Relaxed structures: HfZrSi2O8

One point defect at a time was put into HfZrSi2O8: O vacancy (site 1 of 2); Si vacancy (site 1 of 2); Hf-on-Si antisite (site 2 of 2). The perfect cell has 36 atoms. Its lattice was held, and the atoms relaxed.

A neutral Hf-on-Si antisite (site 2 of 2) in HfZrSi2O8 (I-4m2), 36-atom cell, relaxed in PBE:
{"group": "I-4m2", "cell": {"a": 6.661, "c": 18.057}, "sites": [["Hf", "2b", 0, 0, 0.5], ["Hf", "2c", 0, 0.5, 0.25], ["Hf", "4f", 0, 0.5, 0.5905], ["O", "8i", 0, 0.1841, 0.8928], ["O", "8i", 0, 0.1854, 0.2258], ["O", "8i", 0, 0.2013, 0.5728], ["O", "8i", 0, 0.3146, 0.6934], ["O", "8i", 0, 0.3163, 0.0229], ["O", "8i", 0, 0.3164, 0.3561], ["Si", "2d", 0, 0.5, 0.75], ["Si", "4e", 0, 0, 0.1662], ["Si", "4f", 0, 0.5, 0.0832], ["Zr", "2a", 0, 0, 0], ["Zr", "4e", 0, 0, 0.3287]]}
